Relaxed structures: GeSi2O6

Biaxial strain was applied to GeSi2O6 in the (001) plane. Positive strain is tensile. Indices refer to the conventional cell of the ordered crystal (C222). On the hexagonal axes of the simpler crystal in which Si and Ge aren't told apart, (001) is of the type {0001}. The atoms and the rest of the lattice relaxed, so that the only stress is the imposed one.

GeSi2O6 (C222), unstable to distortion according to a learned potential, relaxed in PBE (VASP):
{"group": "C222", "cell": {"a": 5.168, "b": 9.104, "c": 5.698}, "sites": [["Ge", "2c", 0, 0.5, 0.5], ["O", "4g", 0, 0.2178, 0], ["O", "8l", 0.2075, 0.3951, 0.6738], ["Si", "4k", 0.25, 0.25, 0.8361]]}

GeSi2O6 (C222), -0.5% biaxial strain in the (001) plane, relaxed in PBE (VASP):
{"group": "C222", "cell": {"a": 5.142, "b": 9.059, "c": 5.733}, "sites": [["Ge", "2c", 0, 0.5, 0.5], ["O", "4g", 0, 0.2174, 0], ["O", "8l", 0.2081, 0.3954, 0.6741], ["Si", "4k", 0.25, 0.25, 0.8361]]}

GeSi2O6 (C222), -1% biaxial strain in the (001) plane, relaxed in PBE (VASP):
{"group": "C222", "cell": {"a": 5.116, "b": 9.013, "c": 5.768}, "sites": [["Ge", "2c", 0, 0.5, 0.5], ["O", "4g", 0, 0.2169, 0], ["O", "8l", 0.2088, 0.3958, 0.6744], ["Si", "4k", 0.25, 0.25, 0.8362]]}

GeSi2O6 (C222), -1.5% biaxial strain in the (001) plane, relaxed in PBE (VASP):
{"group": "C222", "cell": {"a": 5.09, "b": 8.968, "c": 5.803}, "sites": [["Ge", "2c", 0, 0.5, 0.5], ["O", "4g", 0, 0.2164, 0], ["O", "8l", 0.2095, 0.3962, 0.6747], ["Si", "4k", 0.25, 0.25, 0.8362]]}

GeSi2O6 (C222), -1.5% biaxial strain in the (001) plane, other dimensions held, relaxed in PBE (VASP):
{"group": "C222", "cell": {"a": 5.09, "b": 8.968, "c": 5.698}, "sites": [["Ge", "2c", 0, 0.5, 0.5], ["O", "4g", 0, 0.2163, 0], ["O", "8l", 0.2127, 0.3969, 0.6737], ["Si", "4k", 0.25, 0.25, 0.8354]]}
